Orthorhombic HfTaNbAl9 from first principles

HfTaNbAl9 was derived from TiTaNbAl9 (Fmm2; itself made from NbAl3 by substitution) by replacing Ti by Hf.

We optimised the atoms and lattice with plane-wave r2SCAN, keeping the symmetry. For comparison we relaxed it with PBEsol.

Computing times, on virtual CPUs of a shared AMD EPYC server
Method | k-points | One run
r2SCAN | 7×7×7 | 2 min on 1 CPU
PBEsol | 7×7×7 | 62 s on 1 CPU
r2SCAN+SOC | 7×7×7 | 2.9 min on 2 CPUs
HSE06 | 7×7×7 | 2.4 min on 8 CPUs
One run is the wall time to compute the 12-atom cell from scratch, at fixed geometry with those k-points, plus any analysis of its bands, orbitals and charges, which differs between methods.

The resistivity is only the part that phonons cause in a perfect, ordered crystal, by the Boltzmann equation with harmonic phonons and no thermal expansion. In tests, half of 74 compounds measured 1.1 to 2 times r2SCAN's value, or 1.2 to 2.1 times PBEsol's, in part from their defects. A quarter measured more, carbides often several times as much, and a few about a third less than was computed. Spin-orbit coupling is left out, and can matter with Hf or Ta: in tests with Ta, W, Re, Ir and Pt, leaving it out put the resistivity 4 to 36% low. The mean over directions is the inverse of the mean conductivity, and is near a polycrystal's value.

Formation energy (eV/atom): r2SCAN gives −0.422, PBEsol gives −0.382
Volume per atom (Å³): r2SCAN gives 16.11, PBEsol gives 16.02
Resistivity from phonons at 300 K (mean over directions), in μΩ cm: r2SCAN gives 23.1, PBEsol gives 23.2
Bulk modulus (GPa): PBEsol gives 128

It has no band gap in r2SCAN, and the states at the Fermi level are mainly Hf d, Nb d and Ta d. It has none in HSE06 either.

At 0 K, r2SCAN finds no imaginary vibration in a supercell of 96 atoms.

The crystal is orthorhombic (Fmm2). Its primitive cell in extended XYZ format, in Å:
12
Lattice="2.7308 4.3222 0 -2.7308 4.3222 0 2.7308 0 8.1918" pbc="T T T"
Al 0 4.322 0.004
Al 1.365 2.161 6.808
Al 1.365 6.483 6.808
Al 0 4.322 5.437
Al 1.365 6.483 4.098
Al 1.365 2.161 4.098
Al 2.731 4.322 2.75
Al 1.365 2.161 1.381
Al 1.365 6.483 1.381
Hf 0 4.322 8.191
Nb 0 4.322 2.736
Ta 2.731 4.322 5.458